Relaxed structures: WSSe

Sheets with different numbers of (0001) layers were taken from layered WSSe, stacked as in the bulk. Indices refer to the conventional cell of the ordered crystal (P-3m1). Each sheet stands free in vacuum, and its atoms and in-plane lattice relaxed.

A sheet of WSSe (P-3m1), 2 layers, relaxed in PBE+D3(BJ) (GPAW):
6
Lattice="3.217 0 0 -1.6085 2.786 0 0 0 22.4263" pbc="T T F"
Se 1.609 0.929 6.488
W 0 1.857 8.208
S 1.609 0.929 9.75
S 0 1.857 12.676
W 1.609 0.929 14.219
Se 0 1.857 15.938

A sheet of WSSe (P-3m1), 4 layers, relaxed in PBE+D3(BJ) (GPAW):
12
Lattice="3.2153 0 0 -1.6077 2.7845 0 0 0 34.8841" pbc="T T F"
Se 1.608 0.928 6.475
W 0 1.856 8.195
S 1.608 0.928 9.738
S 0 1.856 12.659
W 1.608 0.928 14.202
Se 0 1.856 15.92
Se 1.608 0.928 18.964
W 0 1.856 20.682
S 1.608 0.928 22.225
S 0 1.856 25.146
W 1.608 0.928 26.689
Se 0 1.856 28.409
